Relaxed structures: HfIr5Al4

In HfIr5Al4, every Ir atom was replaced by Cu, Pt or Au. Each began in the structure of HfIr5Al4, and the atoms and the lattice relaxed within its symmetry.

HfIr5Al4 (P4/mmm), relaxed in vdW-DF2 (VASP):
{"group": "P4/mmm", "cell": {"a": 3.055, "c": 16.46}, "sites": [["Al", "2g", 0, 0, 0.2132], ["Al", "2g", 0, 0, 0.405], ["Hf", "1a", 0, 0, 0], ["Ir", "1d", 0.5, 0.5, 0.5], ["Ir", "2h", 0.5, 0.5, 0.1198], ["Ir", "2h", 0.5, 0.5, 0.3121]]}

HfIr5Al4 (P4/mmm), relaxed in r2SCAN+SOC (our DFT code):
{"group": "P4/mmm", "cell": {"a": 2.974, "c": 15.993}, "sites": [["Al", "2g", 0, 0, 0.2138], ["Al", "2g", 0, 0, 0.4051], ["Hf", "1a", 0, 0, 0], ["Ir", "1d", 0.5, 0.5, 0.5], ["Ir", "2h", 0.5, 0.5, 0.1205], ["Ir", "2h", 0.5, 0.5, 0.3122]]}

HfIr5Al4 (P4/mmm), relaxed in HISS (our DFT code):
{"group": "P4/mmm", "cell": {"a": 2.96, "c": 15.873}, "sites": [["Al", "2g", 0, 0, 0.2139], ["Al", "2g", 0, 0, 0.4049], ["Hf", "1a", 0, 0, 0], ["Ir", "1d", 0.5, 0.5, 0.5], ["Ir", "2h", 0.5, 0.5, 0.1219], ["Ir", "2h", 0.5, 0.5, 0.313]]}

HfIr5Al4 (P4/mmm), relaxed in HSE06 (our DFT code):
{"group": "P4/mmm", "cell": {"a": 2.969, "c": 15.951}, "sites": [["Al", "2g", 0, 0, 0.2136], ["Al", "2g", 0, 0, 0.4049], ["Hf", "1a", 0, 0, 0], ["Ir", "1d", 0.5, 0.5, 0.5], ["Ir", "2h", 0.5, 0.5, 0.1213], ["Ir", "2h", 0.5, 0.5, 0.3127]]}

HfCu5Al4 (P4/mmm), unstable to distortion according to a learned potential, relaxed in PBEsol (our DFT code):
{"group": "P4/mmm", "cell": {"a": 2.99, "c": 15.138}, "sites": [["Al", "2g", 0, 0, 0.2108], ["Al", "2g", 0, 0, 0.4041], ["Cu", "1d", 0.5, 0.5, 0.5], ["Cu", "2h", 0.5, 0.5, 0.1226], ["Cu", "2h", 0.5, 0.5, 0.3106], ["Hf", "1a", 0, 0, 0]]}

HfCu5Al4 (P4/mmm), unstable to distortion according to a learned potential, relaxed in vdW-DF2 (VASP):
{"group": "P4/mmm", "cell": {"a": 3.108, "c": 15.452}, "sites": [["Al", "2g", 0, 0, 0.2114], ["Al", "2g", 0, 0, 0.4046], ["Cu", "1d", 0.5, 0.5, 0.5], ["Cu", "2h", 0.5, 0.5, 0.1229], ["Cu", "2h", 0.5, 0.5, 0.3115], ["Hf", "1a", 0, 0, 0]]}

HfCu5Al4 (P4/mmm), unstable to distortion according to a learned potential, relaxed in r2SCAN+SOC (our DFT code):
{"group": "P4/mmm", "cell": {"a": 2.996, "c": 15.164}, "sites": [["Al", "2g", 0, 0, 0.2113], ["Al", "2g", 0, 0, 0.4043], ["Cu", "1d", 0.5, 0.5, 0.5], ["Cu", "2h", 0.5, 0.5, 0.1231], ["Cu", "2h", 0.5, 0.5, 0.311], ["Hf", "1a", 0, 0, 0]]}

HfCu5Al4 (P4/mmm), unstable to distortion according to a learned potential, relaxed in HISS (our DFT code):
{"group": "P4/mmm", "cell": {"a": 2.997, "c": 15.423}, "sites": [["Al", "2g", 0, 0, 0.2094], ["Al", "2g", 0, 0, 0.4049], ["Cu", "1d", 0.5, 0.5, 0.5], ["Cu", "2h", 0.5, 0.5, 0.1227], ["Cu", "2h", 0.5, 0.5, 0.3112], ["Hf", "1a", 0, 0, 0]]}

HfCu5Al4 (P4/mmm), unstable to distortion according to a learned potential, relaxed in HSE06 (our DFT code):
{"group": "P4/mmm", "cell": {"a": 3.003, "c": 15.484}, "sites": [["Al", "2g", 0, 0, 0.2095], ["Al", "2g", 0, 0, 0.4048], ["Cu", "1d", 0.5, 0.5, 0.5], ["Cu", "2h", 0.5, 0.5, 0.1224], ["Cu", "2h", 0.5, 0.5, 0.311], ["Hf", "1a", 0, 0, 0]]}

HfPt5Al4 (P4/mmm), relaxed in PBEsol (our DFT code):
{"group": "P4/mmm", "cell": {"a": 3.124, "c": 15.346}, "sites": [["Al", "2g", 0, 0, 0.2142], ["Al", "2g", 0, 0, 0.4054], ["Hf", "1a", 0, 0, 0], ["Pt", "1d", 0.5, 0.5, 0.5], ["Pt", "2h", 0.5, 0.5, 0.1236], ["Pt", "2h", 0.5, 0.5, 0.3139]]}

HfPt5Al4 (P4/mmm), relaxed in vdW-DF2 (VASP):
{"group": "P4/mmm", "cell": {"a": 3.24, "c": 15.74}, "sites": [["Al", "2g", 0, 0, 0.2135], ["Al", "2g", 0, 0, 0.4053], ["Hf", "1a", 0, 0, 0], ["Pt", "1d", 0.5, 0.5, 0.5], ["Pt", "2h", 0.5, 0.5, 0.122], ["Pt", "2h", 0.5, 0.5, 0.3141]]}

HfPt5Al4 (P4/mmm), relaxed in r2SCAN+SOC (our DFT code):
{"group": "P4/mmm", "cell": {"a": 3.135, "c": 15.329}, "sites": [["Al", "2g", 0, 0, 0.2146], ["Al", "2g", 0, 0, 0.4055], ["Hf", "1a", 0, 0, 0], ["Pt", "1d", 0.5, 0.5, 0.5], ["Pt", "2h", 0.5, 0.5, 0.1235], ["Pt", "2h", 0.5, 0.5, 0.3139]]}

HfPt5Al4 (P4/mmm), relaxed in HISS (our DFT code):
{"group": "P4/mmm", "cell": {"a": 3.137, "c": 15.245}, "sites": [["Al", "2g", 0, 0, 0.2136], ["Al", "2g", 0, 0, 0.4054], ["Hf", "1a", 0, 0, 0], ["Pt", "1d", 0.5, 0.5, 0.5], ["Pt", "2h", 0.5, 0.5, 0.1239], ["Pt", "2h", 0.5, 0.5, 0.3145]]}

HfPt5Al4 (P4/mmm), relaxed in HSE06 (our DFT code):
{"group": "P4/mmm", "cell": {"a": 3.144, "c": 15.285}, "sites": [["Al", "2g", 0, 0, 0.2136], ["Al", "2g", 0, 0, 0.4054], ["Hf", "1a", 0, 0, 0], ["Pt", "1d", 0.5, 0.5, 0.5], ["Pt", "2h", 0.5, 0.5, 0.1237], ["Pt", "2h", 0.5, 0.5, 0.3144]]}

HfAu5Al4 (P4/mmm), unstable to distortion according to a learned potential, relaxed in PBEsol (our DFT code):
{"group": "P4/mmm", "cell": {"a": 3.246, "c": 15.682}, "sites": [["Al", "2g", 0, 0, 0.2098], ["Al", "2g", 0, 0, 0.404], ["Au", "1d", 0.5, 0.5, 0.5], ["Au", "2h", 0.5, 0.5, 0.1181], ["Au", "2h", 0.5, 0.5, 0.3096], ["Hf", "1a", 0, 0, 0]]}

HfAu5Al4 (P4/mmm), unstable to distortion according to a learned potential, relaxed in vdW-DF2 (VASP):
{"group": "P4/mmm", "cell": {"a": 3.426, "c": 16.188}, "sites": [["Al", "2g", 0, 0, 0.2097], ["Al", "2g", 0, 0, 0.4038], ["Au", "1d", 0.5, 0.5, 0.5], ["Au", "2h", 0.5, 0.5, 0.1115], ["Au", "2h", 0.5, 0.5, 0.308], ["Hf", "1a", 0, 0, 0]]}

HfAu5Al4 (P4/mmm), unstable to distortion according to a learned potential, relaxed in r2SCAN+SOC (our DFT code):
{"group": "P4/mmm", "cell": {"a": 3.253, "c": 15.667}, "sites": [["Al", "2g", 0, 0, 0.2109], ["Al", "2g", 0, 0, 0.4044], ["Au", "1d", 0.5, 0.5, 0.5], ["Au", "2h", 0.5, 0.5, 0.1188], ["Au", "2h", 0.5, 0.5, 0.3104], ["Hf", "1a", 0, 0, 0]]}

HfAu5Al4 (P4/mmm), unstable to distortion according to a learned potential, relaxed in HISS (our DFT code):
{"group": "P4/mmm", "cell": {"a": 3.254, "c": 15.738}, "sites": [["Al", "2g", 0, 0, 0.2109], ["Al", "2g", 0, 0, 0.4046], ["Au", "1d", 0.5, 0.5, 0.5], ["Au", "2h", 0.5, 0.5, 0.1191], ["Au", "2h", 0.5, 0.5, 0.3109], ["Hf", "1a", 0, 0, 0]]}

HfAu5Al4 (P4/mmm), unstable to distortion according to a learned potential, relaxed in HSE06 (our DFT code):
{"group": "P4/mmm", "cell": {"a": 3.264, "c": 15.758}, "sites": [["Al", "2g", 0, 0, 0.2106], ["Al", "2g", 0, 0, 0.4045], ["Au", "1d", 0.5, 0.5, 0.5], ["Au", "2h", 0.5, 0.5, 0.1187], ["Au", "2h", 0.5, 0.5, 0.3106], ["Hf", "1a", 0, 0, 0]]}

HfAu5Al4 (P4/mmm), held on the lattice of HfIr5Al4, relaxed in r2SCAN (our DFT code):
{"group": "P4/mmm", "cell": {"a": 2.974, "c": 16.011}, "sites": [["Al", "2g", 0, 0, 0.2098], ["Al", "2g", 0, 0, 0.4029], ["Au", "1d", 0.5, 0.5, 0.5], ["Au", "2h", 0.5, 0.5, 0.1184], ["Au", "2h", 0.5, 0.5, 0.3068], ["Hf", "1a", 0, 0, 0]]}

HfAu5Al4 (P4/mmm), held on the lattice of HfIr5Al4, relaxed in PBEsol (our DFT code):
{"group": "P4/mmm", "cell": {"a": 2.964, "c": 16.002}, "sites": [["Al", "2g", 0, 0, 0.2092], ["Al", "2g", 0, 0, 0.4027], ["Au", "1d", 0.5, 0.5, 0.5], ["Au", "2h", 0.5, 0.5, 0.1176], ["Au", "2h", 0.5, 0.5, 0.3064], ["Hf", "1a", 0, 0, 0]]}

HfAu5Al4 (P4/mmm), held on the lattice of HfIr5Al4, relaxed in vdW-DF2 (VASP):
{"group": "P4/mmm", "cell": {"a": 3.055, "c": 16.46}, "sites": [["Al", "2g", 0, 0, 0.2096], ["Al", "2g", 0, 0, 0.4027], ["Au", "1d", 0.5, 0.5, 0.5], ["Au", "2h", 0.5, 0.5, 0.1171], ["Au", "2h", 0.5, 0.5, 0.3067], ["Hf", "1a", 0, 0, 0]]}

HfAu5Al4 (P4/mmm), held on the lattice of HfIr5Al4, relaxed in r2SCAN+SOC (our DFT code):
{"group": "P4/mmm", "cell": {"a": 2.974, "c": 15.993}, "sites": [["Al", "2g", 0, 0, 0.2096], ["Al", "2g", 0, 0, 0.4029], ["Au", "1d", 0.5, 0.5, 0.5], ["Au", "2h", 0.5, 0.5, 0.1185], ["Au", "2h", 0.5, 0.5, 0.3068], ["Hf", "1a", 0, 0, 0]]}

HfAu5Al4 (P4/mmm), held on the lattice of HfIr5Al4, relaxed in HISS (our DFT code):
{"group": "P4/mmm", "cell": {"a": 2.959, "c": 15.877}, "sites": [["Al", "2g", 0, 0, 0.2091], ["Al", "2g", 0, 0, 0.4026], ["Au", "1d", 0.5, 0.5, 0.5], ["Au", "2h", 0.5, 0.5, 0.1189], ["Au", "2h", 0.5, 0.5, 0.3072], ["Hf", "1a", 0, 0, 0]]}

HfAu5Al4 (P4/mmm), held on the lattice of HfIr5Al4, relaxed in HSE06 (our DFT code):
{"group": "P4/mmm", "cell": {"a": 2.969, "c": 15.952}, "sites": [["Al", "2g", 0, 0, 0.2088], ["Al", "2g", 0, 0, 0.4025], ["Au", "1d", 0.5, 0.5, 0.5], ["Au", "2h", 0.5, 0.5, 0.1186], ["Au", "2h", 0.5, 0.5, 0.3069], ["Hf", "1a", 0, 0, 0]]}
